Relaxed structures: Cd2Zn2SSe3

In Cd2Zn2SSe3, every Zn atom was replaced by Mg, Hg or Pb. Each began in the structure of Cd2Zn2SSe3, and the atoms and the lattice relaxed within its symmetry.

Cd2Mg2SSe3 (P3m1), relaxed in r2SCAN:
{"group": "P3m1", "cell": {"a": 4.237, "c": 13.723}, "sites": [["Cd", "1a", 0, 0, 0.2525], ["Cd", "1c", "2/3", "1/3", 0.9885], ["Mg", "1a", 0, 0, 0.7528], ["Mg", "1c", "2/3", "1/3", 0.5051], ["S", "1a", 0, 0, 0.9313], ["Se", "1a", 0, 0, 0.4461], ["Se", "1c", "2/3", "1/3", 0.1824], ["Se", "1c", "2/3", "1/3", 0.693]]}

Cd2Hg2SSe3 (P3m1), relaxed in r2SCAN:
{"group": "P3m1", "cell": {"a": 4.311, "c": 14.078}, "sites": [["Cd", "1a", 0, 0, 0.246], ["Cd", "1c", "2/3", "1/3", 0.9928], ["Hg", "1a", 0, 0, 0.7591], ["Hg", "1c", "2/3", "1/3", 0.5019], ["S", "1a", 0, 0, 0.9421], ["Se", "1a", 0, 0, 0.4353], ["Se", "1c", "2/3", "1/3", 0.1825], ["Se", "1c", "2/3", "1/3", 0.692]]}
